Relaxed structures: Ba3SiO5

In Ba3SiO5, one Si atom in 4 was replaced by Mn, Co or Cu. All runs used one cell of 36 atoms, in which the atoms and the lattice relaxed.

Mn substituting for Si in Ba3SiO5 (I4/mcm), 1 in 4, spin-polarized, relaxed in r2SCAN:
{"group": "P-42m", "cell": {"a": 7.279, "c": 11.44}, "sites": [["Ba", "2e", 0, 0.5, 0], ["Ba", "2f", 0, 0.5, 0.5], ["Ba", "4n", 0.1819, 0.1819, 0.7528], ["Ba", "4n", 0.3197, 0.3197, 0.2469], ["Mn", "1c", 0, 0, 0.5], ["O", "4m", 0, 0.5, 0.2494], ["O", "4n", 0.1277, 0.1277, 0.0859], ["O", "4n", 0.1279, 0.1279, 0.3975], ["O", "4n", 0.3717, 0.3717, 0.5857], ["O", "4n", 0.3726, 0.3726, 0.914], ["Si", "1a", 0, 0, 0], ["Si", "1b", 0.5, 0.5, 0.5], ["Si", "1d", 0.5, 0.5, 0]]}

Mn substituting for Si in Ba3SiO5 (I4/mcm), 1 in 4, spin-polarized, relaxed in PBEsol:
{"group": "P-42m", "cell": {"a": 7.196, "c": 11.375}, "sites": [["Ba", "2e", 0, 0.5, 0], ["Ba", "2f", 0, 0.5, 0.5], ["Ba", "4n", 0.1812, 0.1812, 0.7523], ["Ba", "4n", 0.3202, 0.3202, 0.2471], ["Mn", "1c", 0, 0, 0.5], ["O", "4m", 0, 0.5, 0.2499], ["O", "4n", 0.1285, 0.1285, 0.3969], ["O", "4n", 0.1297, 0.1297, 0.0869], ["O", "4n", 0.3697, 0.3697, 0.5865], ["O", "4n", 0.3707, 0.3707, 0.913], ["Si", "1a", 0, 0, 0], ["Si", "1b", 0.5, 0.5, 0.5], ["Si", "1d", 0.5, 0.5, 0]]}

Mn substituting for Si in Ba3SiO5 (I4/mcm), 1 in 4, spin-polarized, relaxed in r2SCAN+rVV10:
{"group": "P-42m", "cell": {"a": 7.231, "c": 11.408}, "sites": [["Ba", "2e", 0, 0.5, 0], ["Ba", "2f", 0, 0.5, 0.5], ["Ba", "4n", 0.1811, 0.1811, 0.7527], ["Ba", "4n", 0.3207, 0.3207, 0.2469], ["Mn", "1c", 0, 0, 0.5], ["O", "4m", 0, 0.5, 0.2495], ["O", "4n", 0.1286, 0.1286, 0.086], ["O", "4n", 0.1287, 0.1287, 0.3975], ["O", "4n", 0.3709, 0.3709, 0.5858], ["O", "4n", 0.3717, 0.3717, 0.914], ["Si", "1a", 0, 0, 0], ["Si", "1b", 0.5, 0.5, 0.5], ["Si", "1d", 0.5, 0.5, 0]]}

Co substituting for Si in Ba3SiO5 (I4/mcm), 1 in 4, spin-polarized, relaxed in r2SCAN:
{"group": "P-42m", "cell": {"a": 7.293, "c": 11.372}, "sites": [["Ba", "2e", 0, 0.5, 0], ["Ba", "2f", 0, 0.5, 0.5], ["Ba", "4n", 0.182, 0.182, 0.7506], ["Ba", "4n", 0.3206, 0.3206, 0.2463], ["Co", "1c", 0, 0, 0.5], ["O", "4m", 0, 0.5, 0.2482], ["O", "4n", 0.1271, 0.1271, 0.0868], ["O", "4n", 0.1375, 0.1375, 0.4047], ["O", "4n", 0.3724, 0.3724, 0.9138], ["O", "4n", 0.3726, 0.3726, 0.587], ["Si", "1a", 0, 0, 0], ["Si", "1b", 0.5, 0.5, 0.5], ["Si", "1d", 0.5, 0.5, 0]]}

Co substituting for Si in Ba3SiO5 (I4/mcm), 1 in 4, spin-polarized, relaxed in PBEsol:
{"group": "P-42m", "cell": {"a": 7.209, "c": 11.31}, "sites": [["Ba", "2e", 0, 0.5, 0], ["Ba", "2f", 0, 0.5, 0.5], ["Ba", "4n", 0.1809, 0.1809, 0.7499], ["Ba", "4n", 0.3213, 0.3213, 0.2462], ["Co", "1c", 0, 0, 0.5], ["O", "4m", 0, 0.5, 0.2484], ["O", "4n", 0.129, 0.129, 0.0879], ["O", "4n", 0.1392, 0.1392, 0.4039], ["O", "4n", 0.3704, 0.3704, 0.9129], ["O", "4n", 0.3707, 0.3707, 0.5879], ["Si", "1a", 0, 0, 0], ["Si", "1b", 0.5, 0.5, 0.5], ["Si", "1d", 0.5, 0.5, 0]]}

Co substituting for Si in Ba3SiO5 (I4/mcm), 1 in 4, spin-polarized, relaxed in r2SCAN+rVV10:
{"group": "P-42m", "cell": {"a": 7.245, "c": 11.341}, "sites": [["Ba", "2e", 0, 0.5, 0], ["Ba", "2f", 0, 0.5, 0.5], ["Ba", "4n", 0.1809, 0.1809, 0.7504], ["Ba", "4n", 0.3216, 0.3216, 0.2463], ["Co", "1c", 0, 0, 0.5], ["O", "4m", 0, 0.5, 0.2484], ["O", "4n", 0.1279, 0.1279, 0.0869], ["O", "4n", 0.1384, 0.1384, 0.4048], ["O", "4n", 0.3715, 0.3715, 0.9138], ["O", "4n", 0.3718, 0.3718, 0.5871], ["Si", "1a", 0, 0, 0], ["Si", "1b", 0.5, 0.5, 0.5], ["Si", "1d", 0.5, 0.5, 0]]}

Cu substituting for Si in Ba3SiO5 (I4/mcm), 1 in 4, spin-polarized, relaxed in r2SCAN:
{"group": "P-42m", "cell": {"a": 7.292, "c": 11.365}, "sites": [["Ba", "2e", 0, 0.5, 0], ["Ba", "2f", 0, 0.5, 0.5], ["Ba", "4n", 0.1813, 0.1813, 0.7498], ["Ba", "4n", 0.3206, 0.3206, 0.2463], ["Cu", "1c", 0, 0, 0.5], ["O", "4m", 0, 0.5, 0.2482], ["O", "4n", 0.1273, 0.1273, 0.0867], ["O", "4n", 0.1376, 0.1376, 0.4015], ["O", "4n", 0.3726, 0.3726, 0.9136], ["O", "4n", 0.3726, 0.3726, 0.587], ["Si", "1a", 0, 0, 0], ["Si", "1b", 0.5, 0.5, 0.5], ["Si", "1d", 0.5, 0.5, 0]]}

Cu substituting for Si in Ba3SiO5 (I4/mcm), 1 in 4, spin-polarized, relaxed in PBEsol:
{"group": "P-42m", "cell": {"a": 7.184, "c": 11.372}, "sites": [["Ba", "2e", 0, 0.5, 0], ["Ba", "2f", 0, 0.5, 0.5], ["Ba", "4n", 0.179, 0.179, 0.7488], ["Ba", "4n", 0.3211, 0.3211, 0.2467], ["Cu", "1c", 0, 0, 0.5], ["O", "4m", 0, 0.5, 0.2476], ["O", "4n", 0.1295, 0.1295, 0.0873], ["O", "4n", 0.1368, 0.1368, 0.3947], ["O", "4n", 0.3702, 0.3702, 0.5874], ["O", "4n", 0.3702, 0.3702, 0.9129], ["Si", "1a", 0, 0, 0], ["Si", "1b", 0.5, 0.5, 0.5], ["Si", "1d", 0.5, 0.5, 0]]}

Cu substituting for Si in Ba3SiO5 (I4/mcm), 1 in 4, spin-polarized, relaxed in r2SCAN+rVV10:
{"group": "P-42m", "cell": {"a": 7.247, "c": 11.329}, "sites": [["Ba", "2e", 0, 0.5, 0], ["Ba", "2f", 0, 0.5, 0.5], ["Ba", "4n", 0.1803, 0.1803, 0.7495], ["Ba", "4n", 0.3215, 0.3215, 0.2464], ["Cu", "1c", 0, 0, 0.5], ["O", "4m", 0, 0.5, 0.2483], ["O", "4n", 0.128, 0.128, 0.0869], ["O", "4n", 0.1387, 0.1387, 0.4019], ["O", "4n", 0.3717, 0.3717, 0.9135], ["O", "4n", 0.3719, 0.3719, 0.5871], ["Si", "1a", 0, 0, 0], ["Si", "1b", 0.5, 0.5, 0.5], ["Si", "1d", 0.5, 0.5, 0]]}
